Trigonal In2Al4As5Sb from first principles

The starting structure is that of AlAs (P6_3mc), with 1/3 of the Al replaced by In and 1/6 of the As replaced by Sb in one ordered arrangement.

VASP relaxed the cell in HSE06, with PBE PAW potentials (Al, As, In_d, Sb_GW), a 450 eV cutoff, Gaussian smearing of 0.02 eV, 25% exact exchange screened at 0.2 1/Å, and energies, forces and stresses corrected to twice the k-points along each axis by r2SCAN's change. A copy was also relaxed with r2SCAN (VASP).

Computing times, on virtual CPUs of a shared AMD EPYC server
Method | k-points | One run
HSE06 (VASP) | 5×5×1 | not given
r2SCAN (VASP) | 8×8×1 | not given
TASK (GPAW) | 8×8×1 | 3.2 min on 2 CPUs
rSCAN (VASP) | 8×8×1 | not given
r2SCAN0 (VASP) | 4×4×1 | not given
One run is the wall time to compute the 12-atom cell from scratch, at fixed geometry with those k-points, plus any analysis of its bands, orbitals and charges, which differs between methods. Semilocal runs correct the energies, forces and stresses of HSE06 (VASP) for a coarse k-mesh, and a single run's time leaves them out.

Spin-orbit coupling is left out of the properties listed below, though the crystal holds Sb.

The crystal is trigonal (P3m1). Its primitive cell in extended XYZ format, in Å:
12
Lattice="2.0798 -3.6023 0 2.0798 3.6023 0 0 0 20.5677" pbc="T T T"
Al 2.08 1.201 20.557
Al 2.08 1.201 6.821
Al 2.08 1.201 13.653
Al 2.08 -1.201 17.332
As 2.08 1.201 2.447
As 2.08 -1.201 6.071
As 2.08 1.201 9.28
As 2.08 -1.201 12.905
As 2.08 -1.201 19.801
In 2.08 -1.201 3.426
In 2.08 -1.201 10.259
Sb 2.08 1.201 16.321

Property | Method and value
Band gap (eV) | HSE06 gives 1.14, r2SCAN gives 0.87
Formation energy (eV/atom) | HSE06 gives −0.452, r2SCAN gives −0.448
Volume per atom (Å³) | HSE06 gives 25.68, r2SCAN gives 25.74

In HSE06 the gap is direct; the valence edge is mainly Sb p; the conduction edge is mainly As s and Al s. r2SCAN0 typically makes a semiconductor's gap 0.7 eV too wide. The hybrid r2SCAN0 in the program VASP disagrees on the band gap, giving 2.10 eV. LDA in the program GPAW disagrees on the band gap, giving 0.29 eV. The tight-binding model GFN1-xTB has no result, as it failed a test of convergence.

At 0 K, the machine-learned potential MACE-MPA-0+D3(BJ) finds no imaginary vibration in a supercell of 48 atoms.